Relaxed structures: Cd4S2SeTe

In Cd4S2SeTe, every Cd atom was replaced by Ge, Sn or Hg. Each began in the structure of Cd4S2SeTe, and the atoms and the lattice relaxed within its symmetry.

Cd4S2SeTe (Pmmm), unstable to distortion according to a learned potential, relaxed in PBEsol (GPAW):
{"group": "Pmmm", "cell": {"a": 3.946, "b": 5.633, "c": 7.97}, "sites": [["Cd", "1f", 0.5, 0.5, 0], ["Cd", "1h", 0.5, 0.5, 0.5], ["Cd", "2q", 0, 0, 0.2349], ["S", "2r", 0, 0.5, 0.2433], ["Se", "1b", 0.5, 0, 0], ["Te", "1d", 0.5, 0, 0.5]]}

Cd4S2SeTe (Pmmm), unstable to distortion according to a learned potential, relaxed in PBE (VASP):
{"group": "Pmmm", "cell": {"a": 4.031, "b": 5.754, "c": 8.144}, "sites": [["Cd", "1f", 0.5, 0.5, 0], ["Cd", "1h", 0.5, 0.5, 0.5], ["Cd", "2q", 0, 0, 0.2345], ["S", "2r", 0, 0.5, 0.2429], ["Se", "1b", 0.5, 0, 0], ["Te", "1d", 0.5, 0, 0.5]]}

Ge4S2SeTe (Pmmm), unstable to distortion according to a learned potential, relaxed in PBEsol (GPAW) (doubtful):
{"group": "Pmmm", "cell": {"a": 3.925, "b": 5.564, "c": 7.836}, "sites": [["Ge", "1f", 0.5, 0.5, 0], ["Ge", "1h", 0.5, 0.5, 0.5], ["Ge", "2q", 0, 0, 0.2377], ["S", "2r", 0, 0.5, 0.2487], ["Se", "1b", 0.5, 0, 0], ["Te", "1d", 0.5, 0, 0.5]]}

Ge4S2SeTe (Pmmm), unstable to distortion according to a learned potential, relaxed in PBE (VASP):
{"group": "Pmmm", "cell": {"a": 4.003, "b": 5.677, "c": 7.993}, "sites": [["Ge", "1f", 0.5, 0.5, 0], ["Ge", "1h", 0.5, 0.5, 0.5], ["Ge", "2q", 0, 0, 0.2377], ["S", "2r", 0, 0.5, 0.2481], ["Se", "1b", 0.5, 0, 0], ["Te", "1d", 0.5, 0, 0.5]]}

Sn4S2SeTe (Pmmm), unstable to distortion according to a learned potential, relaxed in PBEsol (GPAW):
{"group": "Pmmm", "cell": {"a": 4.196, "b": 5.96, "c": 8.395}, "sites": [["S", "2r", 0, 0.5, 0.2488], ["Se", "1b", 0.5, 0, 0], ["Sn", "1f", 0.5, 0.5, 0], ["Sn", "1h", 0.5, 0.5, 0.5], ["Sn", "2q", 0, 0, 0.2376], ["Te", "1d", 0.5, 0, 0.5]]}

Sn4S2SeTe (Pmmm), unstable to distortion according to a learned potential, relaxed in PBE (VASP):
{"group": "Pmmm", "cell": {"a": 4.275, "b": 6.075, "c": 8.554}, "sites": [["S", "2r", 0, 0.5, 0.248], ["Se", "1b", 0.5, 0, 0], ["Sn", "1f", 0.5, 0.5, 0], ["Sn", "1h", 0.5, 0.5, 0.5], ["Sn", "2q", 0, 0, 0.2375], ["Te", "1d", 0.5, 0, 0.5]]}

Hg4S2SeTe (Pmmm), unstable to distortion according to a learned potential, relaxed in PBE (VASP):
{"group": "Pmmm", "cell": {"a": 4.081, "b": 5.819, "c": 8.204}, "sites": [["Hg", "1f", 0.5, 0.5, 0], ["Hg", "1h", 0.5, 0.5, 0.5], ["Hg", "2q", 0, 0, 0.2371], ["S", "2r", 0, 0.5, 0.2389], ["Se", "1b", 0.5, 0, 0], ["Te", "1d", 0.5, 0, 0.5]]}

Sn4S2SeTe (Pmmm), held on the lattice of Cd4S2SeTe, relaxed in PBEsol (GPAW):
{"group": "Pmmm", "cell": {"a": 3.946, "b": 5.634, "c": 7.968}, "sites": [["S", "2r", 0, 0.5, 0.2503], ["Se", "1b", 0.5, 0, 0], ["Sn", "1f", 0.5, 0.5, 0], ["Sn", "1h", 0.5, 0.5, 0.5], ["Sn", "2q", 0, 0, 0.2372], ["Te", "1d", 0.5, 0, 0.5]]}

Sn4S2SeTe (Pmmm), held on the lattice of Cd4S2SeTe, relaxed in PBE (VASP):
{"group": "Pmmm", "cell": {"a": 4.031, "b": 5.753, "c": 8.145}, "sites": [["S", "2r", 0, 0.5, 0.2498], ["Se", "1b", 0.5, 0, 0], ["Sn", "1f", 0.5, 0.5, 0], ["Sn", "1h", 0.5, 0.5, 0.5], ["Sn", "2q", 0, 0, 0.2373], ["Te", "1d", 0.5, 0, 0.5]]}

Sn4S2SeTe (Pmmm), held on the lattice of Cd4S2SeTe, relaxed in r2SCAN (VASP):
{"group": "Pmmm", "cell": {"a": 4.019, "b": 5.695, "c": 8.08}, "sites": [["S", "2r", 0, 0.5, 0.25], ["Se", "1b", 0.5, 0, 0], ["Sn", "1f", 0.5, 0.5, 0], ["Sn", "1h", 0.5, 0.5, 0.5], ["Sn", "2q", 0, 0, 0.2375], ["Te", "1d", 0.5, 0, 0.5]]}
